Relaxed structures: Na3AsS4

Films of Na3AsS4 with (001) faces were cut to different thicknesses. Each has the bulk's composition, and bare surfaces. Indices refer to the conventional cell of the ordered crystal (I-43m). The in-plane lattice was held at the bulk's, and all atoms relaxed.

The (001) surface of Na3AsS4 (I-43m), 7.0 Å film, relaxed in PBEsol (GPAW):
16
Lattice="6.9866 0 0 0 6.9866 0 0 0 19.0274" pbc="T T F"
S 4.798 2.189 6.378
S 2.189 4.798 6.378
As 3.493 3.493 7.525
Na 3.493 0 7.618
Na 0 3.493 7.618
Na 0 0 8.116
S 2.208 2.208 8.816
S 4.779 4.779 8.816
S 5.701 1.285 10.212
S 1.285 5.701 10.212
Na 3.493 3.493 10.911
Na 3.493 0 11.41
Na 0 3.493 11.41
As 0 0 11.502
S 1.304 1.304 12.649
S 5.682 5.682 12.649

The (001) surface of Na3AsS4 (I-43m), 10.5 Å film, relaxed in PBEsol (GPAW):
24
Lattice="6.9866 0 0 0 6.9866 0 0 0 22.5245" pbc="T T F"
S 4.784 2.203 6.469
S 2.203 4.784 6.469
Na 3.493 0 7.72
Na 0 3.493 7.72
As 3.493 3.493 7.656
Na 0 0 7.9
S 2.212 2.212 8.939
S 4.774 4.774 8.939
S 5.714 1.272 10.004
S 1.272 5.714 10.004
As 0 0 11.262
Na 3.493 0 11.262
Na 0 3.493 11.262
Na 3.493 3.493 11.262
S 1.272 1.272 12.521
S 5.714 5.714 12.521
S 4.774 2.212 13.586
S 2.212 4.774 13.586
Na 0 0 14.624
Na 3.493 0 14.804
Na 0 3.493 14.804
As 3.493 3.493 14.868
S 2.203 2.203 16.056
S 4.784 4.784 16.056

The (001) surface of Na3AsS4 (I-43m), 14.0 Å film, relaxed in PBEsol (GPAW):
32
Lattice="6.9866 0 0 0 6.9866 0 0 0 26.0215" pbc="T T F"
S 4.786 2.2 6.458
S 2.2 4.786 6.458
As 3.493 3.493 7.637
Na 3.493 0 7.701
Na 0 3.493 7.701
Na 0 0 7.933
S 2.208 2.208 8.915
S 4.778 4.778 8.915
S 5.723 1.263 10.038
S 1.263 5.723 10.038
Na 3.493 3.493 11.175
As 0 0 11.32
Na 3.493 0 11.274
Na 0 3.493 11.274
S 1.27 1.27 12.573
S 5.717 5.717 12.573
S 4.763 2.223 13.448
S 2.223 4.763 13.448
Na 3.493 0 14.748
Na 0 3.493 14.748
As 3.493 3.493 14.701
Na 0 0 14.847
S 2.23 2.23 15.983
S 4.757 4.757 15.983
S 5.702 1.285 17.107
S 1.285 5.702 17.107
Na 3.493 3.493 18.089
Na 3.493 0 18.321
Na 0 3.493 18.321
As 0 0 18.385
S 1.293 1.293 19.564
S 5.693 5.693 19.564

The (001) surface of Na3AsS4 (I-43m), 17.5 Å film, relaxed in PBEsol (GPAW):
40
Lattice="6.9866 0 0 0 6.9866 0 0 0 29.5186" pbc="T T F"
S 4.786 2.201 6.456
S 2.201 4.786 6.456
As 3.493 3.493 7.637
Na 3.493 0 7.7
Na 0 3.493 7.7
Na 0 0 7.926
S 2.209 2.209 8.917
S 4.777 4.777 8.917
S 5.721 1.266 10.031
S 1.266 5.721 10.031
Na 3.493 3.493 11.197
As 0 0 11.307
Na 3.493 0 11.264
Na 0 3.493 11.264
S 1.275 1.275 12.551
S 5.711 5.711 12.551
S 4.754 2.233 13.48
S 2.233 4.754 13.48
Na 0 0 14.759
Na 3.493 0 14.759
Na 0 3.493 14.759
As 3.493 3.493 14.759
S 2.233 2.233 16.038
S 4.754 4.754 16.038
S 5.711 1.275 16.967
S 1.275 5.711 16.967
As 0 0 18.212
Na 3.493 0 18.255
Na 0 3.493 18.255
Na 3.493 3.493 18.322
S 1.266 1.266 19.488
S 5.721 5.721 19.488
S 4.777 2.209 20.602
S 2.209 4.777 20.602
Na 0 0 21.593
Na 3.493 0 21.819
Na 0 3.493 21.819
As 3.493 3.493 21.881
S 2.201 2.201 23.062
S 4.786 4.786 23.062
